Relaxed structures: TlSe

In TlSe, every Se atom was replaced by S or Te. Each began in the structure of TlSe, and the atoms and the lattice relaxed within its symmetry.

TlSe (I4/mcm), relaxed in LDA (VASP):
{"group": "I4/mcm", "cell": {"a": 7.821, "c": 6.888}, "sites": [["Se", "8h", 0.186, 0.314, 0], ["Tl", "4a", 0, 0, 0.25], ["Tl", "4b", 0, 0.5, 0.25]]}

TlS (I4/mcm), relaxed in LDA (VASP):
{"group": "I4/mcm", "cell": {"a": 7.582, "c": 6.736}, "sites": [["S", "8h", 0.1787, 0.3213, 0], ["Tl", "4a", 0, 0, 0.25], ["Tl", "4b", 0, 0.5, 0.25]]}

TlTe (I4/mcm), relaxed in LDA (VASP):
{"group": "I4/mcm", "cell": {"a": 8.174, "c": 7.196}, "sites": [["Te", "8h", 0.1973, 0.3027, 0], ["Tl", "4a", 0, 0, 0.25], ["Tl", "4b", 0, 0.5, 0.25]]}

TlS (I4/mcm), held on the lattice of TlSe, relaxed in LDA (VASP):
{"group": "I4/mcm", "cell": {"a": 7.821, "c": 6.888}, "sites": [["S", "8h", 0.172, 0.328, 0], ["Tl", "4a", 0, 0, 0.25], ["Tl", "4b", 0, 0.5, 0.25]]}
